Crystal record: CaAgAl6 (P4/mmm)

CaAgAl6 was modelled from SrAgAl6 (P4/mmm) by replacing Sr by Ca.

Method
Structure relaxed by r2SCAN in our DFT code. Relaxed separately: PBEsol (our DFT code) and the machine-learned potential PET-OMat-S.

Computing times, on virtual CPUs of a shared AMD EPYC server
Method | k-points | One run
r2SCAN (our DFT code) | 9×9×5 | 44 s on 1 CPU
PBEsol (our DFT code) | 9×9×5 | 26 s on 1 CPU
r2SCAN+SOC (our DFT code) | 9×9×5 | 59 s on 1 CPU
r2SCAN-L (VASP) | 9×9×5 | not given
HSE06 (our DFT code) | 7×7×4 | 59 s on 2 CPUs
HISS+SOC (our DFT code) | 7×7×4 | 2 min on 8 CPUs
PET-OMat-S | n/a | under 1 s on 1 CPU
One run is the wall time to compute the 8-atom cell from scratch, at fixed geometry with those k-points, plus any analysis of its bands, orbitals and charges, which differs between methods.

The resistivity is only the part that phonons cause in a perfect, ordered crystal, by the Boltzmann equation with harmonic phonons and no thermal expansion. In tests, half of 74 compounds measured 1.1 to 2 times r2SCAN's value, or 1.2 to 2.1 times PBEsol's, in part from their defects. A quarter measured more, carbides often several times as much, and a few about a third less than was computed. The mean over directions is the inverse of the mean conductivity, and is near a polycrystal's value. The density of states is a broadened average over interpolated bands, and can be 20% or more from the value at the Fermi level itself.

Structure
{"space_group": "P4/mmm (No. 123)", "abc_angstrom": [4.258, 4.258, 8.773], "angles": [90, 90, 90], "sites": [["Al", "2h", 0.5, 0.5, 0.1461], ["Al", "4i", 0, 0.5, 0.3248], ["Ca", "1a", 0, 0, 0], ["Ag", "1b", 0, 0, 0.5]]}

Stability
At 0 K, r2SCAN finds no imaginary vibration in a supercell of 144 atoms.

Properties
Property | r2SCAN | PBEsol | PET-OMat-S
Formation energy (eV/atom) | −0.153 | −0.133 | −0.129
Volume per atom (Å³) | 19.88 | 19.67 | 20.22
Resistivity from phonons at 300 K (mean over directions), in μΩ cm | 14.0 | 16.2 | n/a
Bulk modulus (GPa) | n/a | 71 | 63
Density of states at E_F (states/eV per atom) | 0.18 | 0.22 | n/a

It has no band gap in r2SCAN. It has none in HSE06 or HISS+SOC either.